Trigonal Ba2SrZr3O9 from first principles

Ba2SrZr3O9 was derived from Ba2SrTi3O9 (P-3m1; itself made from BaTiO3 by substitution) by replacing Ti by Zr.

Structure relaxed by PBE in the program VASP. Relaxed separately: the machine-learned potential SevenNet-l3i5.

Computing times, on virtual CPUs of a shared server
Method | k-points | One run
PBE (VASP) | 7×7×5 | 5.3 min on 2 CPUs
SevenNet-l3i5 | n/a | 1.4 s on 1 CPU
One run is the wall time to compute the 15-atom cell from scratch, at fixed geometry with those k-points, plus any analysis of its bands, orbitals and charges, which differs between methods.

The crystal is trigonal (P-3m1). Its primitive cell in POSCAR format:
Ba2SrZr3O9
1.0
5.9635 0 0
-2.9818 5.1646 0
0 0 7.2986
O Zr Sr Ba
9 3 1 2
Direct
0.6692 0.8346 0.3305
0.5 0 0
0.1654 0.8346 0.3305
0.3308 0.1654 0.6695
0.1654 0.3308 0.3305
0.8346 0.1654 0.6695
0 0.5 0
0.8346 0.6692 0.6695
0.5 0.5 0
0.3333 0.6667 0.166
0 0 0.5
0.6667 0.3333 0.834
0 0 0
0.6667 0.3333 0.3311
0.3333 0.6667 0.6689

Zr has 6 O at 2.11 Å.

Property | PBE | SevenNet-l3i5
Band gap (eV) | 3.17 | n/a
Formation energy (eV/atom) | −3.286 | −3.217
Volume per atom (Å³) | 14.99 | 15.20
Bulk modulus (GPa) | n/a | 150
Harmonic-mean electron mass (m_e) | 0.504 | n/a

In PBE the gap is indirect; the valence edge is mainly O p; the conduction edge is mainly Zr d.

At 0 K, SevenNet-l3i5 finds it unstable, with imaginary vibration at the zone centre (down to 99i cm⁻¹).